Relaxed structures: CuGaGe2O6

In CuGaGe2O6, one Ge atom in 8 (site 1 of 2) was replaced by Al, In or Sb. All runs used one cell of 40 atoms, in which the atoms and the lattice relaxed.

Al substituting for Ge (site 1 of 2) in CuGaGe2O6 (R3), 1 in 8, relaxed in LDA:
{"group": "R3", "cell": {"a": 9.893, "c": 13.099}, "sites": [["Al", "3a", 0, 0, 0.0008], ["Cu", "3a", 0, 0, 0.7737], ["Cu", "9b", 0.0065, 0.5029, 0.7554], ["Ga", "3a", 0, 0, 0.2947], ["Ga", "9b", 0.1662, 0.8293, 0.6282], ["Ge", "3a", 0, 0, 0.5049], ["Ge", "9b", 0.1655, 0.3347, 0.332], ["Ge", "9b", 0.1672, 0.8325, 0.8374], ["O", "9b", 0.0035, 0.3233, 0.2429], ["O", "9b", 0.0066, 0.8237, 0.242], ["O", "9b", 0.0068, 0.6965, 0.7365], ["O", "9b", 0.0104, 0.1965, 0.7371], ["O", "9b", 0.0153, 0.8505, 0.9088], ["O", "9b", 0.0185, 0.1561, 0.4034], ["O", "9b", 0.1701, 0.1558, 0.5755], ["O", "9b", 0.1792, 0.0376, 0.0724]]}

In substituting for Ge (site 1 of 2) in CuGaGe2O6 (R3), 1 in 8, relaxed in LDA:
{"group": "R3", "cell": {"a": 10.01, "c": 13.239}, "sites": [["Cu", "3a", 0, 0, 0.7662], ["Cu", "9b", 0.0033, 0.5045, 0.7579], ["Ga", "3a", 0, 0, 0.2951], ["Ga", "9b", 0.0073, 0.5064, 0.2968], ["Ge", "3a", 0, 0, 0.504], ["Ge", "9b", 0.0004, 0.4973, 0.999], ["Ge", "9b", 0.1665, 0.8325, 0.8405], ["In", "3a", 0, 0, 0.0015], ["O", "9b", 0.0061, 0.6955, 0.7325], ["O", "9b", 0.0063, 0.8336, 0.903], ["O", "9b", 0.0073, 0.1913, 0.7365], ["O", "9b", 0.0088, 0.8269, 0.2409], ["O", "9b", 0.0104, 0.3436, 0.9129], ["O", "9b", 0.0181, 0.155, 0.4028], ["O", "9b", 0.1705, 0.1523, 0.5735], ["O", "9b", 0.1751, 0.4699, 0.7444]]}

Sb substituting for Ge (site 1 of 2) in CuGaGe2O6 (R3), 1 in 8, relaxed in LDA:
{"group": "R3", "cell": {"a": 10.045, "c": 13.324}, "sites": [["Cu", "3a", 0, 0, 0.7525], ["Cu", "9b", 0.1636, 0.8299, 0.09], ["Ga", "3a", 0, 0, 0.2967], ["Ga", "9b", 0.0122, 0.5076, 0.2969], ["Ge", "3a", 0, 0, 0.5039], ["Ge", "9b", 0.0019, 0.499, 0.9995], ["Ge", "9b", 0.1665, 0.832, 0.841], ["O", "9b", 0.0041, 0.8314, 0.9045], ["O", "9b", 0.0072, 0.8266, 0.2422], ["O", "9b", 0.0074, 0.1931, 0.7362], ["O", "9b", 0.0089, 0.6975, 0.7327], ["O", "9b", 0.0111, 0.3435, 0.9136], ["O", "9b", 0.0197, 0.1552, 0.4035], ["O", "9b", 0.1706, 0.1516, 0.5735], ["O", "9b", 0.1744, 0.4737, 0.7447], ["Sb", "3a", 0, 0, 0.0008]]}
